Relaxed structures: HfZrTi2Si4

Hydrostatic pressure was applied to HfZrTi2Si4. The atoms and the lattice relaxed at each pressure.

HfZrTi2Si4 (Pmmm), unstable to distortion according to a learned potential, relaxed in r2SCAN (VASP):
{"group": "Pmmm", "cell": {"a": 3.759, "b": 4.441, "c": 7.711}, "sites": [["Hf", "1b", 0.5, 0, 0], ["Si", "2q", 0, 0, 0.248], ["Si", "2t", 0.5, 0.5, 0.248], ["Ti", "1e", 0, 0.5, 0], ["Ti", "1g", 0, 0.5, 0.5], ["Zr", "1d", 0.5, 0, 0.5]]}

HfZrTi2Si4 (Pmmm), unstable to distortion according to a learned potential, relaxed in PBEsol (VASP):
{"group": "Pmmm", "cell": {"a": 3.741, "b": 4.358, "c": 7.701}, "sites": [["Hf", "1b", 0.5, 0, 0], ["Si", "2q", 0, 0, 0.2485], ["Si", "2t", 0.5, 0.5, 0.2485], ["Ti", "1e", 0, 0.5, 0], ["Ti", "1g", 0, 0.5, 0.5], ["Zr", "1d", 0.5, 0, 0.5]]}

HfZrTi2Si4 (Pmmm), at 3 GPa, relaxed in r2SCAN (VASP):
{"group": "Pmmm", "cell": {"a": 3.741, "b": 4.368, "c": 7.689}, "sites": [["Hf", "1b", 0.5, 0, 0], ["Si", "2q", 0, 0, 0.2481], ["Si", "2t", 0.5, 0.5, 0.2481], ["Ti", "1e", 0, 0.5, 0], ["Ti", "1g", 0, 0.5, 0.5], ["Zr", "1d", 0.5, 0, 0.5]]}

HfZrTi2Si4 (Pmmm), at 3 GPa, relaxed in PBEsol (VASP):
{"group": "Pmmm", "cell": {"a": 3.721, "b": 4.302, "c": 7.673}, "sites": [["Hf", "1b", 0.5, 0, 0], ["Si", "2q", 0, 0, 0.2485], ["Si", "2t", 0.5, 0.5, 0.2485], ["Ti", "1e", 0, 0.5, 0], ["Ti", "1g", 0, 0.5, 0.5], ["Zr", "1d", 0.5, 0, 0.5]]}

HfZrTi2Si4 (Pmmm), at 6 GPa, relaxed in r2SCAN (VASP):
{"group": "Pmmm", "cell": {"a": 3.723, "b": 4.31, "c": 7.666}, "sites": [["Hf", "1b", 0.5, 0, 0], ["Si", "2q", 0, 0, 0.2481], ["Si", "2t", 0.5, 0.5, 0.2482], ["Ti", "1e", 0, 0.5, 0], ["Ti", "1g", 0, 0.5, 0.5], ["Zr", "1d", 0.5, 0, 0.5]]}

HfZrTi2Si4 (Pmmm), at 6 GPa, relaxed in PBEsol (VASP):
{"group": "Pmmm", "cell": {"a": 3.701, "b": 4.255, "c": 7.645}, "sites": [["Hf", "1b", 0.5, 0, 0], ["Si", "2q", 0, 0, 0.2486], ["Si", "2t", 0.5, 0.5, 0.2486], ["Ti", "1e", 0, 0.5, 0], ["Ti", "1g", 0, 0.5, 0.5], ["Zr", "1d", 0.5, 0, 0.5]]}

HfZrTi2Si4 (Pmmm), at 12 GPa, relaxed in r2SCAN (VASP):
{"group": "Pmmm", "cell": {"a": 3.689, "b": 4.211, "c": 7.622}, "sites": [["Hf", "1b", 0.5, 0, 0], ["Si", "2q", 0, 0, 0.2483], ["Si", "2t", 0.5, 0.5, 0.2483], ["Ti", "1e", 0, 0.5, 0], ["Ti", "1g", 0, 0.5, 0.5], ["Zr", "1d", 0.5, 0, 0.5]]}

HfZrTi2Si4 (Pmmm), at 12 GPa, relaxed in PBEsol (VASP):
{"group": "Pmmm", "cell": {"a": 3.669, "b": 4.165, "c": 7.598}, "sites": [["Hf", "1b", 0.5, 0, 0], ["Si", "2q", 0, 0, 0.2487], ["Si", "2t", 0.5, 0.5, 0.2487], ["Ti", "1e", 0, 0.5, 0], ["Ti", "1g", 0, 0.5, 0.5], ["Zr", "1d", 0.5, 0, 0.5]]}
